Monoclinic VReS2Te2 from first principles

VReS2Te2 was modelled from MoReS2Te2 (Pm; itself made from MoS2 by substitution) by replacing Mo by V.

Method
PBE+D3(BJ): plane-wave DFT (VASP), gave the structure

Computing times, on virtual CPUs of a shared server
Method | k-points | One run
PBE+D3(BJ) (VASP) | 6×11×3 | 3.4 min on 4 CPUs
r2SCAN+rVV10 (VASP) | 6×11×3 | 6.8 min on 4 CPUs
One run is the wall time to compute the 12-atom cell from scratch, at fixed geometry with those k-points, plus any analysis of its bands, orbitals and charges, which differs between methods.

The density of states is a broadened average over interpolated bands, and can be 20% or more from the value at the Fermi level itself. The formation energy's elemental references include the S8 molecule.

Properties
Property | PBE+D3(BJ)
Formation energy (eV/atom) | −0.423
Volume per atom (Å³) | 20.17
Density of states within 0.4 eV of E_F (states/eV per atom) | 0.49

It has no band gap in PBE+D3(BJ).

Structure
The crystal is monoclinic (Pm). Its primitive cell in extended XYZ format, in Å:
12
Lattice="5.8725 0 -0.2068 0 3.1614 0 -0.5215 0 13.0539" pbc="T T T"
S 0.63 0 8.205
S 1.749 1.581 4.84
S 0.752 0 11.216
S 4.69 0 1.861
V 1.503 1.581 9.698
V 4.839 0 9.593
Te 1.64 1.581 1.087
Te 3.517 1.581 7.869
Te 4.795 0 4.861
Te 3.643 1.581 11.463
Re 0.984 0 3.247
Re 3.363 1.581 3.142